Crystal record: TaTiS2Se2 (P-6m2)

TaTiS2Se2 was built from TaMoS2Se2 (P-6m2; itself made from MoS2 by substitution) by replacing Mo by Ti.

Method
PBE+D3(BJ): plane-wave DFT (GPAW), gave the structure

Computing times, on virtual CPUs of a shared server
Method | k-points | One run
PBE+D3(BJ) (GPAW) | 12×12×3 | 78 s on 2 CPUs
r2SCAN (VASP) | 12×12×3 | not given
One run is the wall time to compute the 6-atom cell from scratch, at fixed geometry with those k-points, plus any analysis of its bands, orbitals and charges, which differs between methods.

The density of states is a broadened average over interpolated bands, and can be 20% or more from the value at the Fermi level itself. The formation energy's elemental references include the S8 molecule.

Structure
The crystal is hexagonal, P-6m2 (No. 187), with a = 3.362 Å, c = 12.189 Å. Its sites are S 2h (1/3, 2/3, 0.1270); Se 2i (2/3, 1/3, 0.3657); Ti 1d (1/3, 2/3, 1/2); Ta 1e (2/3, 1/3, 0).

Properties
Formation energy (eV/atom): PBE+D3(BJ) gives −1.075
Volume per atom (Å³): PBE+D3(BJ) gives 19.89
Density of states at E_F (states/eV per atom): PBE+D3(BJ) gives 0.48

It has no band gap in PBE+D3(BJ).